Relaxed structures: Sr4Se3S

One point defect at a time was put into Sr4Se3S: S-on-Se antisite; S vacancy; S interstitial. The perfect cell has 32 atoms. Its lattice was held, and the atoms relaxed.

Sr4Se3S (Pm-3m), relaxed in revPBE+D3(BJ) (CP2K):
{"group": "Pm-3m", "cell": {"a": 6.173}, "sites": [["S", "1a", 0, 0, 0], ["Se", "3c", 0, 0.5, 0.5], ["Sr", "1b", 0.5, 0.5, 0.5], ["Sr", "3d", 0, 0, 0.5]]}

A neutral S-on-Se antisite in Sr4Se3S (Pm-3m), 32-atom cell, relaxed in r2SCAN (VASP):
{"group": "I4/mmm", "cell": {"a": 12.446, "c": 12.446}, "sites": [["S", "2a", 0, 0, 0], ["S", "8h", 0.2494, 0.2494, 0], ["Se", "2b", 0, 0, 0.5], ["Se", "4c", 0, 0.5, 0], ["Se", "16n", 0, 0.2496, 0.2496], ["Sr", "4d", 0, 0.5, 0.25], ["Sr", "4e", 0, 0, 0.2463], ["Sr", "8f", 0.25, 0.25, 0.25], ["Sr", "8i", 0, 0.2464, 0], ["Sr", "8j", 0, 0.25, 0.5]]}

A neutral S-on-Se antisite in Sr4Se3S (Pm-3m), 32-atom cell, relaxed in PBE (VASP):
{"group": "I4/mmm", "cell": {"a": 12.489, "c": 12.489}, "sites": [["S", "2a", 0, 0, 0], ["S", "8h", 0.2493, 0.2493, 0], ["Se", "2b", 0, 0, 0.5], ["Se", "4c", 0, 0.5, 0], ["Se", "16n", 0, 0.2496, 0.2496], ["Sr", "4d", 0, 0.5, 0.25], ["Sr", "4e", 0, 0, 0.2461], ["Sr", "8f", 0.25, 0.25, 0.25], ["Sr", "8i", 0, 0.2462, 0], ["Sr", "8j", 0, 0.25, 0.5]]}

A neutral S-on-Se antisite in Sr4Se3S (Pm-3m), 32-atom cell, relaxed in revPBE+D3(BJ) (CP2K):
{"group": "I4/mmm", "cell": {"a": 12.347, "c": 12.347}, "sites": [["S", "2a", 0, 0, 0], ["S", "8h", 0.2495, 0.2495, 0], ["Se", "2b", 0, 0, 0.5], ["Se", "4c", 0, 0.5, 0], ["Se", "16n", 0, 0.2497, 0.2497], ["Sr", "4d", 0, 0.5, 0.25], ["Sr", "4e", 0, 0, 0.2461], ["Sr", "8f", 0.25, 0.25, 0.25], ["Sr", "8i", 0, 0.2463, 0], ["Sr", "8j", 0, 0.25, 0.5]]}

A neutral S vacancy in Sr4Se3S (Pm-3m), 32-atom cell, relaxed in r2SCAN (VASP):
{"group": "Im-3m", "cell": {"a": 12.446}, "sites": [["S", "6b", 0, 0, 0.5], ["Se", "24h", 0, 0.2503, 0.2503], ["Sr", "8c", 0.25, 0.25, 0.25], ["Sr", "12d", 0, 0.25, 0.5], ["Sr", "12e", 0, 0, 0.2536]]}

A neutral S vacancy in Sr4Se3S (Pm-3m), 32-atom cell, relaxed in PBE (VASP):
{"group": "Im-3m", "cell": {"a": 12.489}, "sites": [["S", "6b", 0, 0, 0.5], ["Se", "24h", 0, 0.2502, 0.2502], ["Sr", "8c", 0.25, 0.25, 0.25], ["Sr", "12d", 0, 0.25, 0.5], ["Sr", "12e", 0, 0, 0.2539]]}

A neutral S vacancy in Sr4Se3S (Pm-3m), 32-atom cell, relaxed in revPBE+D3(BJ) (CP2K):
{"group": "Im-3m", "cell": {"a": 12.347}, "sites": [["S", "6b", 0, 0, 0.5], ["Se", "24h", 0, 0.2503, 0.2503], ["Sr", "8c", 0.25, 0.25, 0.25], ["Sr", "12d", 0, 0.25, 0.5], ["Sr", "12e", 0, 0, 0.2516]]}

A neutral S interstitial in Sr4Se3S (Pm-3m), 32-atom cell, relaxed in r2SCAN (VASP):
{"group": "Fmmm", "cell": {"a": 12.446, "b": 17.601, "c": 17.601}, "sites": [["S", "4a", 0, 0, 0], ["S", "8c", 0, 0.25, 0.25], ["S", "8i", 0, 0, 0.4415], ["Se", "8h", 0, 0.2489, 0], ["Se", "8i", 0, 0, 0.2488], ["Se", "32p", 0.2489, 0.1264, 0.1254], ["Sr", "8d", 0.25, 0, 0.25], ["Sr", "8e", 0.25, 0.25, 0], ["Sr", "8f", 0.25, 0.25, 0.25], ["Sr", "8g", 0.2381, 0, 0.5], ["Sr", "16m", 0, 0.1214, 0.1225], ["Sr", "16m", 0, 0.139, 0.3655]]}

A neutral S interstitial in Sr4Se3S (Pm-3m), 32-atom cell, relaxed in PBE (VASP):
{"group": "Fmmm", "cell": {"a": 12.489, "b": 17.663, "c": 17.663}, "sites": [["S", "4a", 0, 0, 0], ["S", "8c", 0, 0.25, 0.25], ["S", "8i", 0, 0, 0.4411], ["Se", "8h", 0, 0.2484, 0], ["Se", "8i", 0, 0, 0.2492], ["Se", "32p", 0.2488, 0.1263, 0.1254], ["Sr", "8d", 0.25, 0, 0.25], ["Sr", "8e", 0.25, 0.25, 0], ["Sr", "8f", 0.25, 0.25, 0.25], ["Sr", "8g", 0.2377, 0, 0.5], ["Sr", "16m", 0, 0.1211, 0.1224], ["Sr", "16m", 0, 0.1393, 0.3656]]}

A neutral S interstitial in Sr4Se3S (Pm-3m), 32-atom cell, relaxed in revPBE+D3(BJ) (CP2K):
{"group": "Fmmm", "cell": {"a": 12.347, "b": 17.461, "c": 17.461}, "sites": [["S", "4a", 0, 0, 0], ["S", "8c", 0, 0.25, 0.25], ["S", "8i", 0, 0, 0.4404], ["Se", "8h", 0, 0.2481, 0], ["Se", "8i", 0, 0, 0.2499], ["Se", "32p", 0.2489, 0.1263, 0.1253], ["Sr", "8d", 0.25, 0, 0.25], ["Sr", "8e", 0.25, 0.25, 0], ["Sr", "8f", 0.25, 0.25, 0.25], ["Sr", "8g", 0.2387, 0, 0.5], ["Sr", "16m", 0, 0.1212, 0.123], ["Sr", "16m", 0, 0.1398, 0.3663]]}
